Relaxed structures: MgNi2P

A uniaxial stress strained MgNi2P along [001]. Positive strain is tensile. Indices refer to the conventional cell of the ordered crystal (Pnma). The atoms and the rest of the lattice relaxed, so that the only stress is the imposed one.

MgNi2P (Pnma), -1% uniaxial strain along [001], relaxed in PBEsol:
{"group": "Pnma", "cell": {"a": 6.41, "b": 6.29, "c": 4.921}, "sites": [["Mg", "4c", 0.0203, 0.75, 0.3732], ["Ni", "8d", 0.1744, 0.5533, 0.9008], ["P", "4c", 0.1249, 0.25, 0.1246]]}

MgNi2P (Pnma), -0.5% uniaxial strain along [001], relaxed in PBEsol:
{"group": "Pnma", "cell": {"a": 6.396, "b": 6.284, "c": 4.946}, "sites": [["Mg", "4c", 0.0197, 0.75, 0.3726], ["Ni", "8d", 0.1747, 0.5532, 0.9012], ["P", "4c", 0.125, 0.25, 0.1249]]}

MgNi2P (Pnma), +0.5% uniaxial strain along [001], relaxed in PBEsol:
{"group": "Pnma", "cell": {"a": 6.368, "b": 6.274, "c": 4.995}, "sites": [["Mg", "4c", 0.0185, 0.75, 0.3715], ["Ni", "8d", 0.1754, 0.5529, 0.902], ["P", "4c", 0.1254, 0.25, 0.1256]]}

MgNi2P (Pnma), +1% uniaxial strain along [001], relaxed in PBEsol:
{"group": "Pnma", "cell": {"a": 6.355, "b": 6.268, "c": 5.02}, "sites": [["Mg", "4c", 0.0179, 0.75, 0.3708], ["Ni", "8d", 0.1757, 0.5528, 0.9024], ["P", "4c", 0.1256, 0.25, 0.126]]}

MgNi2P (Pnma), +1% uniaxial strain along [001], other dimensions held, relaxed in PBEsol:
{"group": "Pnma", "cell": {"a": 6.382, "b": 6.279, "c": 5.02}, "sites": [["Mg", "4c", 0.0182, 0.75, 0.3712], ["Ni", "8d", 0.1752, 0.5529, 0.9022], ["P", "4c", 0.1258, 0.25, 0.1258]]}
